Orthorhombic Si8C2SnGe5 from first principles

Si8C2SnGe5 was derived from Si4CGe3 (P-4m2; itself made from SiGe by substitution) by replacing 16.7% of the Ge by Sn in an ordered pattern.

Method
VASP relaxed the cell in r2SCAN, with PBE PAW potentials (C, Si, Ge_d, Sn_d), a 520 eV cutoff, Gaussian smearing of 0.1 eV. A copy was also relaxed with PBEsol (GPAW) and the machine-learned potential PET-MAD-S 1.6.

Computing times, on virtual CPUs of a shared AMD EPYC server
Method | k-points | One run
r2SCAN (VASP) | 6×6×6 | not given
PBEsol (GPAW) | 6×6×6 | 5.4 min on 8 CPUs
HSE06 (VASP) | 6×6×6 | not given
PET-MAD-S 1.6 | n/a | under 1 s on 1 CPU
One run is the wall time to compute the 16-atom cell from scratch, at fixed geometry with those k-points, plus any analysis of its bands, orbitals and charges, which differs between methods. HSE06 (VASP) takes its exact exchange from every second k-point along each axis.

The formation energy's elemental references include diamond-cubic C. The density of states is a broadened average over interpolated bands, and can be 20% or more from the value at the Fermi level itself.

Structure
data_Si8C2SnGe5
_symmetry_space_group_name_H-M 'Fmm2'
_symmetry_Int_Tables_number 42
_cell_length_a 7.461
_cell_length_b 7.491
_cell_length_c 21.454
_cell_angle_alpha 90
_cell_angle_beta 90
_cell_angle_gamma 90
loop_
_atom_site_label
_atom_site_fract_x
_atom_site_fract_y
_atom_site_fract_z
C1 0.25 0.25 0.2531
Si1 0 0.2652 0.0639
Si2 0.2567 0 0.2074
Si3 0 0.2469 0.2981
Si4 0.2549 0 0.4307
Sn1 0 0 0.1332
Ge1 0 0 0.6368
Ge2 0 0 0.3661
Ge3 0 0 0.8626
Ge4 0.25 0.25 0.4973

Stability
At 0 K, PET-MAD-S 1.6 finds no imaginary vibration in a supercell of 64 atoms. In r2SCAN it is unstable against its elements.

Properties
Formation energy (eV/atom): r2SCAN gives 0.304, PBEsol gives 0.304, PET-MAD-S 1.6 gives 0.298
Volume per atom (Å³): r2SCAN gives 18.73, PBEsol gives 18.72, PET-MAD-S 1.6 gives 18.67
Bulk modulus (GPa): PET-MAD-S 1.6 gives 93
Density of states within 0.4 eV of E_F (states/eV per atom): r2SCAN gives 0.10, PBEsol gives 0.17

It has no band gap in r2SCAN.